Relaxed structures: In2TeS

Films of In2TeS with (100) faces were cut to different thicknesses. Each has the bulk's composition, and bare surfaces. Indices refer to the conventional cell of the ordered crystal (Pmn21). The in-plane lattice was held at the bulk's, and all atoms relaxed.

In2TeS (Pmn21), relaxed in PBEsol (GPAW):
{"group": "Pmn2_1", "cell": {"a": 4.177, "b": 11.105, "c": 4.633}, "sites": [["In", "2a", 0, 0.6442, 0.0835], ["In", "2a", 0, 0.88, 0.8706], ["S", "2a", 0, 0.0943, 0.042], ["Te", "2a", 0, 0.3897, 0.0039]]}

The (100) surface of In2TeS (Pmn21), 4.2 Å film, relaxed in PBEsol (GPAW):
8
Lattice="4.6334 0 0 0 11.1058 0 0 0 15.0883" pbc="T T F"
Te 0 5.234 5.759
S 0 0.478 6.212
In 2.317 4.11 7.084
In 2.317 1.327 7.165
In 0 9.779 7.923
In 0 6.996 8.004
S 2.317 10.628 8.876
Te 2.317 5.872 9.33

The (100) surface of In2TeS (Pmn21), 6.3 Å film, relaxed in PBEsol (GPAW):
12
Lattice="4.6334 0 0 0 11.1058 0 0 0 17.1767" pbc="T T F"
Te 0.095 4.397 6.182
S 4.327 1.058 6.511
In 0.157 7.043 6.746
In 0.124 9.861 6.89
In 2.941 1.442 8.588
In 1.56 3.865 8.588
Te 2.434 6.646 8.588
S 2.193 10.056 8.588
In 0.124 9.861 10.286
In 0.157 7.043 10.43
S 4.327 1.058 10.666
Te 0.095 4.397 10.995

The (100) surface of In2TeS (Pmn21), 8.4 Å film, relaxed in PBEsol (GPAW):
16
Lattice="4.6334 0 0 0 11.1058 0 0 0 19.265" pbc="T T F"
Te 0.001 6.476 5.663
S 0 1.802 5.983
In 2.315 2.657 6.929
In 2.318 5.414 7.02
In 0 11.05 7.67
In 0 8.299 7.859
S 2.316 0.791 8.581
Te 2.317 7.204 9.258
Te 0 3.901 10.007
S 4.633 10.315 10.684
In 2.317 2.807 11.406
In 2.317 0.056 11.595
In 0.001 5.692 12.245
In 4.632 8.448 12.336
S 2.317 9.304 13.282
Te 2.317 4.63 13.602
